Relaxed structures: Al3B4N7

In Al3B4N7 at 2 GPa, every Al atom was replaced by Sc, In or Sb. Each began in the structure of Al3B4N7, and the atoms and the lattice relaxed at 2 GPa within its symmetry.

Sc3B4N7 (Cm), at 2 GPa, relaxed in r2SCAN+rVV10:
{"group": "Cm", "cell": {"a": 7.622, "b": 6.235, "c": 7.636, "beta": 119.89}, "sites": [["B", "2a", 0.0889, 0.5, 0.7138], ["B", "2a", 0.2877, 0, 0.8583], ["B", "2a", 0.339, 0.5, 0.5529], ["B", "2a", 0.4237, 0, 0.3034], ["N", "2a", 0.0607, 0, 0.7354], ["N", "2a", 0.1153, 0.5, 0.5217], ["N", "2a", 0.2367, 0, 0.2992], ["N", "2a", 0.2746, 0.5, 0.8939], ["N", "2a", 0.3373, 0.5, 0.3699], ["N", "2a", 0.3971, 0, 0.0882], ["N", "2a", 0.4112, 0, 0.7567], ["Sc", "2a", 0.0581, 0, 0.9991], ["Sc", "2a", 0.136, 0, 0.4896], ["Sc", "2a", 0.1671, 0.5, 0.0848]]}

Sc3B4N7 (Cm), at 2 GPa, relaxed in rVV10:
{"group": "Cm", "cell": {"a": 7.682, "b": 6.303, "c": 7.692, "beta": 119.86}, "sites": [["B", "2a", 0.0884, 0.5, 0.7138], ["B", "2a", 0.2875, 0, 0.8581], ["B", "2a", 0.3394, 0.5, 0.5533], ["B", "2a", 0.4242, 0, 0.3031], ["N", "2a", 0.0609, 0, 0.736], ["N", "2a", 0.1153, 0.5, 0.5217], ["N", "2a", 0.2379, 0, 0.2993], ["N", "2a", 0.2735, 0.5, 0.8933], ["N", "2a", 0.3377, 0.5, 0.3708], ["N", "2a", 0.3977, 0, 0.0882], ["N", "2a", 0.4104, 0, 0.7558], ["Sc", "2a", 0.0566, 0, 0.9987], ["Sc", "2a", 0.1365, 0, 0.4888], ["Sc", "2a", 0.1674, 0.5, 0.086]]}

In3B4N7 (Cm), at 2 GPa, relaxed in r2SCAN+rVV10:
{"group": "Cm", "cell": {"a": 7.78, "b": 6.148, "c": 7.745, "beta": 119.52}, "sites": [["B", "2a", 0.0709, 0.5, 0.7072], ["B", "2a", 0.285, 0, 0.8552], ["B", "2a", 0.3516, 0.5, 0.571], ["B", "2a", 0.4341, 0, 0.2946], ["In", "2a", 0.0275, 0, 0.9931], ["In", "2a", 0.1464, 0, 0.4679], ["In", "2a", 0.1851, 0.5, 0.1142], ["N", "2a", 0.0609, 0, 0.7557], ["N", "2a", 0.1162, 0.5, 0.5218], ["N", "2a", 0.2419, 0.5, 0.893], ["N", "2a", 0.243, 0, 0.2728], ["N", "2a", 0.3668, 0.5, 0.4003], ["N", "2a", 0.3881, 0, 0.733], ["N", "2a", 0.4158, 0, 0.087]]}

In3B4N7 (Cm), at 2 GPa, relaxed in rVV10:
{"group": "Cm", "cell": {"a": 7.86, "b": 6.306, "c": 7.828, "beta": 119.63}, "sites": [["B", "2a", 0.07, 0.5, 0.7071], ["B", "2a", 0.2847, 0, 0.855], ["B", "2a", 0.3524, 0.5, 0.5718], ["B", "2a", 0.4349, 0, 0.2943], ["In", "2a", 0.0261, 0, 0.9928], ["In", "2a", 0.1471, 0, 0.466], ["In", "2a", 0.1852, 0.5, 0.1155], ["N", "2a", 0.0611, 0, 0.7563], ["N", "2a", 0.1163, 0.5, 0.5218], ["N", "2a", 0.2399, 0.5, 0.8925], ["N", "2a", 0.2448, 0, 0.2722], ["N", "2a", 0.3681, 0.5, 0.4023], ["N", "2a", 0.3873, 0, 0.7327], ["N", "2a", 0.4153, 0, 0.0864]]}

Sb3B4N7 (Cm), at 2 GPa, relaxed in r2SCAN+rVV10:
{"group": "Cm", "cell": {"a": 8.767, "b": 5.913, "c": 7.39, "beta": 122.75}, "sites": [["B", "2a", 0.0305, 0, 0.6435], ["B", "2a", 0.1375, 0.5, 0.8673], ["B", "2a", 0.175, 0.5, 0.5311], ["B", "2a", 0.3611, 0.5, 0.3209], ["N", "2a", 0.0607, 0, 0.4703], ["N", "2a", 0.1438, 0, 0.871], ["N", "2a", 0.227, 0.5, 0.7518], ["N", "2a", 0.2308, 0.5, 0.1005], ["N", "2a", 0.3258, 0.5, 0.4995], ["N", "2a", 0.4439, 0, 0.7594], ["N", "2a", 0.4886, 0, 0.3558], ["Sb", "2a", 0.2832, 0, 0.4451], ["Sb", "2a", 0.4338, 0, 0.0445], ["Sb", "2a", 0.4918, 0.5, 0.0063]]}

Sb3B4N7 (Cm), at 2 GPa, relaxed in rVV10:
{"group": "Cm", "cell": {"a": 8.9, "b": 6.097, "c": 7.495, "beta": 122.8}, "sites": [["B", "2a", 0.0282, 0, 0.6416], ["B", "2a", 0.1394, 0.5, 0.8687], ["B", "2a", 0.1762, 0.5, 0.5312], ["B", "2a", 0.3597, 0.5, 0.3197], ["N", "2a", 0.0579, 0, 0.4696], ["N", "2a", 0.1414, 0, 0.867], ["N", "2a", 0.2258, 0.5, 0.7505], ["N", "2a", 0.2364, 0.5, 0.1001], ["N", "2a", 0.3251, 0.5, 0.4984], ["N", "2a", 0.4474, 0, 0.7631], ["N", "2a", 0.4908, 0, 0.3587], ["Sb", "2a", 0.2828, 0, 0.4487], ["Sb", "2a", 0.4313, 0, 0.0442], ["Sb", "2a", 0.491, 0.5, 0.0054]]}
